Orthorhombic Tb3Co6Sn5 from first principles

The starting structure is Materials Project mp-1208472.

Method
VASP relaxed the atoms and the lattice in PBE, with PBE PAW potentials (Co, Sn_d, Tb_3), a 520 eV cutoff, Gaussian smearing of 0.1 eV and 7×7×7 k-points along the computed cell's own vectors. The spins are collinear and spin–orbit coupling is left out, so no moment has an orbital part. An atom's moment is the part within a sphere round it, so the atoms' moments needn't add up to the cell's. In a test, such moments on V to Ni lay typically 0.2 to 0.4 μB from measured ordered moments. In a test, a search of spin orders like the one below ended with antiparallel spins for three in four known antiferromagnets, and with parallel ones for seven in eight ferromagnets.

Computing times, on virtual CPUs of a shared server
Method | k-points | Work | Runs | Total CPU time
PBE (VASP) | 7×7×7 | 1 cell of 14 atoms, relaxed | 8 | 16 h
A total includes any relaxation, mostly from another method's geometry, and further runs for band edges, spin states, other properties or references, whose cells and meshes can differ.

The 4f electrons of Tb are frozen in the core, as in Tb³⁺, so no computed moment includes theirs. By Hund's rules the free ion has 9 μB, from spin and orbit together, and a crystal's field can lower that. The PBE formation energy is against the pure elements, each relaxed by the same method, and has no fitted corrections. In a test on known compounds, such values lay typically 0.05 eV per atom from measured enthalpies, and over 0.18 in one case of ten. It doesn't show whether the crystal is stable against other compounds.

Results
Property | Method and value
Net spin moment of the 14-atom cell, without the 4f electrons of Tb | PBE gives 0.00 μB
Formation energy | PBE gives −0.347 eV/atom
Volume | PBE gives 18.51 Å³ per atom

In PBE the state given has antiparallel spins that cancel, and no gap or one of under 0.1 eV. Its spins started with sizes of 2.5 μB on Co. The crystal was first relaxed from a start with parallel spins, and two other patterns of signs were then tried at that geometry. The lower lay 15 meV per atom of Co below the first state, so it was relaxed in its turn and is the one given. The first had parallel spins, with a net moment of 4.19 μB for this cell. An order that wasn't tried may lie lower. The relaxation kept the symmetry of the atoms and their starting spins. Any distortions of under 0.02 Å were then averaged out.

Structure
The crystal is orthorhombic (Immm). Its 14-atom cell in JSON:
{"lattice_angstrom": [[4.3037, 0.0, 0.0], [-2.1518, 4.8589, 6.195], [2.1518, -4.8589, 6.195]], "species": ["Co", "Co", "Co", "Co", "Co", "Co", "Sn", "Sn", "Sn", "Sn", "Sn", "Tb", "Tb", "Tb"], "fractional": [[0.1994, 0.6994, 0.3006], [0.8006, 0.3006, 0.6994], [0.2739, 0.3809, 0.833], [0.7261, 0.6191, 0.167], [0.7261, 0.833, 0.3809], [0.2739, 0.167, 0.6191], [0.3414, 0.6638, 0.981], [0.6586, 0.3362, 0.019], [0.6586, 0.981, 0.6638], [0.3414, 0.019, 0.3362], [0.5, 0.5, 0.5], [0.0, 0.0, 0.0], [0.0, 0.3173, 0.3173], [0.0, 0.6827, 0.6827]]}

Spin moments in μB, without the 4f electrons of Tb, in the same order of atoms:
PBE: 1.35 −1.35 −0.61 0.61 0.61 −0.61 0.00 0.00 0.00 0.00 0.00 0.00 0.00 0.00